Relaxed structures: Ba3Si6N2O12

In Ba3Si6N2O12, a fraction x of the Ba atoms was replaced by Sr. Every composition used one cell of 23 atoms with 3 of these sites, and the atoms and the lattice relaxed.

Ba2SrSi6N2O12 (P3), relaxed in PBEsol (VASP):
{"group": "P3", "cell": {"a": 7.482, "c": 6.321}, "sites": [["Ba", "1a", 0, 0, 0.9996], ["Ba", "1c", "2/3", "1/3", 0.8992], ["N", "1b", "1/3", "2/3", 0.5472], ["N", "1c", "2/3", "1/3", 0.4302], ["O", "3d", 0.0138, 0.3111, 0.4054], ["O", "3d", 0.0667, 0.3731, 0.8395], ["O", "3d", 0.3192, 0.3024, 0.6003], ["O", "3d", 0.3576, 0.3099, 0.1658], ["Si", "3d", 0.171, 0.4087, 0.6113], ["Si", "3d", 0.4053, 0.2398, 0.3871], ["Sr", "1b", "1/3", "2/3", 0.096]]}

BaSr2Si6N2O12 (P-3), relaxed in PBEsol (VASP):
{"group": "P-3", "cell": {"a": 7.455, "c": 6.21}, "sites": [["Ba", "1a", 0, 0, 0], ["N", "2d", "1/3", "2/3", 0.5505], ["O", "6g", 0.015, 0.3125, 0.3981], ["O", "6g", 0.057, 0.3712, 0.8407], ["Si", "6g", 0.1674, 0.4075, 0.6119], ["Sr", "2d", "1/3", "2/3", 0.0961]]}

Sr3Si6N2O12 (P-3), relaxed in PBEsol (VASP):
{"group": "P-3", "cell": {"a": 7.389, "c": 6.201}, "sites": [["N", "2d", "1/3", "2/3", 0.5693], ["O", "6g", 0.0194, 0.3178, 0.399], ["O", "6g", 0.0515, 0.3555, 0.8462], ["Si", "6g", 0.1668, 0.4037, 0.6184], ["Sr", "1a", 0, 0, 0], ["Sr", "2d", "1/3", "2/3", 0.1014]]}
